Hexagonal Cd2BiBr from first principles

This crystal was built from Mn2AsCl (P-6m2; itself made from MnTe by substitution) by replacing As by Bi, then replacing Cl by Br, then replacing Mn by Cd.

How was it computed?
The geometry is from PBE (GPAW, 550 eV cutoff) under symmetry constraints. Values from the machine-learned potential PET-OMat-S and LDA (our DFT code) follow a separate relaxation.

Computing times, on virtual CPUs of a shared Intel Xeon (Granite Rapids) server
Method | k-points | One run
PBE (GPAW) | 10×10×5 | not given
LDA (our DFT code) | 10×10×5 | 11 s on 1 CPU
r2SCAN (our DFT code) | 10×10×5 | 67 s on 1 CPU
HSEsol (our DFT code) | 6×6×3 | 2.4 min on 1 CPU
PET-OMat-S | n/a | under 1 s on 1 CPU
One run is the wall time to compute the 4-atom cell from scratch, at fixed geometry with those k-points, plus any analysis of its bands, orbitals and charges, which differs between methods.

A machine-learned potential finds that this structure, once disturbed, distorts and gains at least 82 meV per atom. The density of states is a broadened average over interpolated bands, and can be 20% or more from the value at the Fermi level itself. The formation energy's elemental references include the Br2 molecule. The Fermi velocity is from interpolated bands, which at times puts it 10 to 20% too low.

Where are the atoms?
The crystal is hexagonal (P-6m2). Its primitive cell in JSON:
{"lattice_angstrom": [[4.3104, 0.0, 0.0], [-2.1552, 3.7329, 0.0], [0.0, 0.0, 7.5912]], "species": ["Br", "Cd", "Cd", "Bi"], "fractional": [[0.3333, 0.6667, 0.5], [0.6667, 0.3333, 0.7659], [0.6667, 0.3333, 0.2341], [0.0, 0.0, 0.0]]}

What is known of its stability?
At 0 K, PET-OMat-S finds a vibration that is very soft or unstable.

What does the calculation predict?
Property | Method and value
Formation energy (eV/atom) | PBE gives −0.165, PET-OMat-S gives −0.190, LDA gives −0.184
Volume per atom (Å³) | PBE gives 30.54, PET-OMat-S gives 30.86, LDA gives 26.99
Density of states at E_F (states/eV per atom) | PBE gives 0.49, LDA gives 0.47
Mean Fermi velocity (10⁵ m/s) | PBE gives 5.5, LDA gives 6.2

It has no band gap in PBE, and the states at the Fermi level are mainly Bi p and Cd s.